Relaxed structures: MgZnGa4O8

In MgZnGa4O8, every Ga atom was replaced by Al, Sc or In. Each began in the structure of MgZnGa4O8, and the atoms and the lattice relaxed within its symmetry.

MgZnSc4O8 (F-43m), held on the lattice of MgZnGa4O8, relaxed in PBEsol (Quantum ESPRESSO):
{"group": "F-43m", "cell": {"a": 8.353}, "sites": [["Mg", "4c", 0.25, 0.25, 0.25], ["O", "16e", 0.118, 0.118, 0.118], ["O", "16e", 0.1319, 0.1319, 0.6319], ["Sc", "16e", 0.1247, 0.1247, 0.8753], ["Zn", "4b", 0, 0, 0.5]]}
